Relaxed structures: LuVNO

One point defect at a time was put into LuVNO: O vacancy; Lu vacancy. The perfect cell has 32 atoms. Its lattice was held, and the atoms relaxed.

LuVNO (P4/mmm), spin-polarized, relaxed in r2SCAN (VASP):
{"group": "P4/mmm", "cell": {"a": 3.244, "c": 4.461}, "sites": [["Lu", "1a", 0, 0, 0], ["N", "1c", 0.5, 0.5, 0], ["O", "1b", 0, 0, 0.5], ["V", "1d", 0.5, 0.5, 0.5]]}

A neutral O vacancy in LuVNO (P4/mmm), 32-atom cell, spin-polarized, relaxed in r2SCAN (VASP):
{"group": "Fmmm", "cell": {"a": 9.174, "b": 9.174, "c": 17.845}, "sites": [["Lu", "8i", 0, 0, 0.1256], ["Lu", "8i", 0, 0, 0.3752], ["Lu", "16j", 0.25, 0.25, 0.1246], ["N", "16m", 0, 0.25, 0.1251], ["N", "16n", 0.25, 0, 0.1251], ["O", "4b", 0, 0, 0.5], ["O", "8e", 0.25, 0.25, 0], ["O", "8f", 0.25, 0.25, 0.25], ["O", "8i", 0, 0, 0.2494], ["V", "8c", 0, 0.25, 0.25], ["V", "8d", 0.25, 0, 0.25], ["V", "8g", 0.2474, 0, 0], ["V", "8h", 0, 0.2478, 0]]}

A neutral O vacancy in LuVNO (P4/mmm), 32-atom cell, spin-polarized, relaxed in PBEsol (VASP):
{"group": "I4/mmm", "cell": {"a": 6.418, "c": 17.507}, "sites": [["Lu", "4e", 0, 0, 0.1213], ["Lu", "4e", 0, 0, 0.3753], ["Lu", "8g", 0, 0.5, 0.1245], ["N", "16m", 0.2498, 0.2498, 0.3755], ["O", "2b", 0, 0, 0.5], ["O", "4c", 0, 0.5, 0], ["O", "4d", 0, 0.5, 0.25], ["O", "4e", 0, 0, 0.2477], ["V", "8f", 0.25, 0.25, 0.25], ["V", "8h", 0.2467, 0.2467, 0]]}

A neutral Lu vacancy in LuVNO (P4/mmm), 32-atom cell, spin-polarized, relaxed in r2SCAN (VASP):
31
Lattice="6.4873 0 0 0 -6.4873 0 3.2437 3.2437 -8.9226" pbc="T T T"
N 8.042 -1.581 -8.826
N 4.888 1.573 -8.826
V 4.806 -1.663 -6.816
V 8.196 -1.742 -6.808
V 4.727 1.727 -6.808
O 6.462 -3.227 -6.703
O 3.242 -0.007 -6.703
O 6.457 -0.012 -6.721
V 8.16 1.691 -6.745
O 3.245 -3.224 -6.632
N 8.1 -1.62 -4.495
Lu 6.494 0.026 -4.536
N 4.849 1.631 -4.495
N 8.099 1.63 -4.514
Lu 3.231 -3.237 -4.356
Lu 6.481 -3.244 -4.437
Lu 3.225 0.013 -4.437
N 4.879 -1.59 -4.096
O 6.534 0.065 -2.252
O 6.622 -3.49 -2.224
O 3.054 -3.414 -2.189
O 2.979 0.154 -2.224
V 4.863 -4.93 -2.144
V 1.539 -1.606 -2.144
V 1.548 -4.921 -2.028
V 5.186 -1.283 -2.045
N 4.842 -1.626 -0.266
N 1.629 -4.84 -0.066
Lu 3.205 -6.483 -0.003
Lu 6.473 -3.263 -0.003
Lu 3.232 -3.237 -0.023

A neutral Lu vacancy in LuVNO (P4/mmm), 32-atom cell, spin-polarized, relaxed in PBEsol (VASP):
31
Lattice="6.4179 0 0 0 -6.4179 0 3.209 3.209 -8.7536" pbc="T T T"
N 4.784 -1.616 -8.736
N 7.99 -1.612 -8.68
Lu 6.428 0.028 -8.749
N 4.788 1.59 -8.68
V 4.759 -1.641 -6.783
V 8.1 -1.855 -6.73
V 4.545 1.7 -6.73
V 8.246 1.846 -6.652
O 6.428 -3.154 -6.571
O 3.283 -3.116 -6.554
O 6.221 -0.179 -6.611
O 3.246 0.028 -6.571
N 8.014 1.614 -4.623
Lu 6.428 0.028 -4.502
N 8.013 -1.605 -4.408
N 4.795 1.613 -4.408
Lu 6.408 -3.199 -4.349
Lu 3.201 0.008 -4.349
Lu 3.203 -3.197 -4.237
N 4.819 -1.581 -3.938
O 6.57 -3.491 -2.178
O 2.908 0.17 -2.178
O 6.58 0.18 -2.193
V 4.834 -5.008 -2.067
O 2.913 -3.486 -2.125
V 1.391 -1.566 -2.067
V 5.253 -1.147 -2
V 1.526 -4.874 -1.807
N 4.796 -1.604 -0.216
Lu 6.371 -3.188 -0.01
Lu 3.211 -0.029 -0.01
